Relaxed structures: Mg6SnZnSe8

In Mg6SnZnSe8, every Sn atom was replaced by Ge or Cd. Each began in the structure of Mg6SnZnSe8, and the atoms and the lattice relaxed within its symmetry.

Mg6SnZnSe8 (C2/m), relaxed in LDA (CP2K):
{"group": "C2/m", "cell": {"a": 13.444, "b": 7.763, "c": 6.722, "beta": 109.47}, "sites": [["Mg", "4e", 0.25, 0.25, 0], ["Mg", "4h", 0, 0.2492, 0.5], ["Mg", "4i", 0.2479, 0.5, 0.483], ["Se", "4i", 0.1215, 0, 0.7597], ["Se", "4i", 0.1296, 0.5, 0.738], ["Se", "8j", 0.127, 0.2349, 0.2558], ["Sn", "2b", 0, 0.5, 0], ["Zn", "2a", 0, 0, 0]]}

Mg6GeZnSe8 (C2/m), relaxed in LDA (CP2K):
{"group": "C2/m", "cell": {"a": 13.316, "b": 7.683, "c": 6.657, "beta": 109.46}, "sites": [["Ge", "2b", 0, 0.5, 0], ["Mg", "4e", 0.25, 0.25, 0], ["Mg", "4h", 0, 0.2499, 0.5], ["Mg", "4i", 0.2495, 0.5, 0.4897], ["Se", "4i", 0.1217, 0, 0.7567], ["Se", "4i", 0.1265, 0.5, 0.7467], ["Se", "8j", 0.1239, 0.2426, 0.2486], ["Zn", "2a", 0, 0, 0]]}

Mg6CdZnSe8 (C2/m), relaxed in LDA (CP2K):
{"group": "C2/m", "cell": {"a": 13.333, "b": 7.707, "c": 6.667, "beta": 109.65}, "sites": [["Cd", "2b", 0, 0.5, 0], ["Mg", "4e", 0.25, 0.25, 0], ["Mg", "4h", 0, 0.2501, 0.5], ["Mg", "4i", 0.2483, 0.5, 0.4894], ["Se", "4i", 0.1242, 0, 0.7543], ["Se", "4i", 0.1274, 0.5, 0.7428], ["Se", "8j", 0.123, 0.2396, 0.2463], ["Zn", "2a", 0, 0, 0]]}
